Computed properties of Ti4B2PSe (P-6m2)

This crystal was derived from Ti4C2PSe (P-6m2) by replacing C by B.

How was it computed?
The geometry is from r2SCAN (our DFT code, 500 eV cutoff) under symmetry constraints. Values from PBEsol (our DFT code) follow a separate relaxation.

Computing times, on virtual CPUs of a shared AMD EPYC server
Method | k-points | One run
r2SCAN (our DFT code) | 13×13×3 | 58 s on 1 CPU
PBEsol (our DFT code) | 13×13×3 | 49 s on 1 CPU
TPSS (VASP) | 13×13×3 | not given
HSE06 (our DFT code) | 11×11×3 | 52 s on 4 CPUs
One run is the wall time to compute the 8-atom cell from scratch, at fixed geometry with those k-points, plus any analysis of its bands, orbitals and charges, which differs between methods.

The formation energy's elemental references include orthorhombic P. The resistivity is only the part that phonons cause in a perfect, ordered crystal, by the Boltzmann equation with harmonic phonons and no thermal expansion. In tests, half of 74 compounds measured 1.1 to 2 times r2SCAN's value, or 1.2 to 2.1 times PBEsol's, in part from their defects. A quarter measured more, carbides often several times as much, and a few about a third less than was computed. The mean over directions is the inverse of the mean conductivity, and is near a polycrystal's value.

Where are the atoms?
The crystal is hexagonal (P-6m2). Its primitive cell in extended XYZ format, in Å:
8
Lattice="3.3256 0 0 -1.6628 2.8801 0 0 0 11.6195" pbc="T T T"
B 1.663 0.96 2.866
B 1.663 0.96 8.754
P 0 0 0
Ti 0 0 4.037
Ti 0 0 7.583
Ti 0 1.92 1.62
Ti 0 1.92 9.999
Se 0 1.92 5.81

What does the calculation predict?
Property | r2SCAN | PBEsol
Formation energy (eV/atom) | −0.981 | −0.930
Volume per atom (Å³) | 13.91 | 13.46
Resistivity from phonons at 300 K (mean over directions), in μΩ cm | 37.6 | 31.9
Bulk modulus (GPa) | n/a | 159

It has no band gap in r2SCAN, and the states at the Fermi level are mainly Ti d. It has none in HSE06 either.

What is known of its stability?
At 0 K, r2SCAN finds no imaginary vibration in a supercell of 400 atoms.